Crystal record: NiIn2S4 (C2/m)

This crystal was modelled from FeGa2S4 (P-3m1) by replacing Fe by Ni, then replacing Ga by In.

How was it computed?
The geometry is from rVV10 (our DFT code, 420 eV cutoff) under symmetry constraints. Single-point runs followed with the hybrid HSE06 (our DFT code) and PBEsol+U+SOC (VASP; U = 5.3 eV on Ni d).

Computing times, on virtual CPUs of a shared AMD EPYC server
Method | k-points | One run
rVV10 (our DFT code) | 7×4×2 | 44 s on 2 CPUs
PBEsol+U+SOC (VASP) | 7×4×2 | not given
r2SCAN+rVV10 (our DFT code) | 7×4×2 | 36 s on 2 CPUs
HSE06 (our DFT code) | 4×3×1 | 48 s on 2 CPUs
HSE12 (VASP) | 4×3×1 | not given
PBEsol+DMFT (w2dynamics) | 10×10×4 | not given
One run is the wall time to compute the 14-atom cell from scratch, at fixed geometry with those k-points, plus any analysis of its bands, orbitals and charges, which differs between methods. DMFT's k-points and times are for primitive cells, which can have fewer atoms, and one run covers its bands and all the iterations of its loop.

The relaxed crystal lies within 0.1 Å of the higher symmetry P-3m1. In a test of crystals so near a higher symmetry, about one in twenty had stopped over 1 meV per atom short of its minimum. The formation energy's elemental references include the S8 molecule. Bulk NiIn2S4 was computed with one antiparallel order, which can lower its symmetry. At its relaxed geometry under rVV10, the parallel order ends about 65 meV per magnetic atom higher, and no other order was tried. The geometry comes from the rVV10 functional, which tends to make lattice constants too large, by up to about 3%.

Where are the atoms?
data_NiIn2S4
_symmetry_space_group_name_H-M 'C2/m'
_symmetry_Int_Tables_number 12
_cell_length_a 6.672
_cell_length_b 3.849
_cell_length_c 12.542
_cell_angle_alpha 90
_cell_angle_beta 90.19
_cell_angle_gamma 90
loop_
_atom_site_label
_atom_site_fract_x
_atom_site_fract_y
_atom_site_fract_z
S1 0.67 0 0.0894
S2 0.3323 0 0.3814
Ni1 0 0 0
In1 0.6645 0 0.2849

What does the calculation predict?
Property | Method and value
Band gap (eV) | rVV10 gives 0.00, HSE06 gives 1.44, PBEsol+U+SOC gives 0.50
Formation energy (eV/atom) | rVV10 gives −0.533
Volume per atom (Å³) | rVV10 gives 23.01
Bulk modulus (GPa) | rVV10 gives 41

It has no band gap in rVV10. r2SCAN+rVV10 in our DFT code disagrees on the formation energy, giving −0.705 eV/atom. The hybrid HSE12 in the program VASP disagrees on the band gap, giving 1.84 eV. Dynamical mean-field theory (PBEsol+DMFT in w2dynamics; U = 8.5 eV and J = 0.93 eV on Ni d; a static U of 3 eV on S p) describes the paramagnet at 600 K. Such results depend on U and J, and a gap is typically 0.6 eV off. The paramagnet is an insulator, whose gap is set by a wide band with few states. It has a gap of about 1.0 eV and unscreened d moments of up to 1.8 μB.

What has been measured?
A sample of this composition has been made, with a cell that fits Fd-3m (quoted by Brik et al., 2014).

What is known of its stability?
At 0 K, rVV10 finds no imaginary vibration at the zone centre.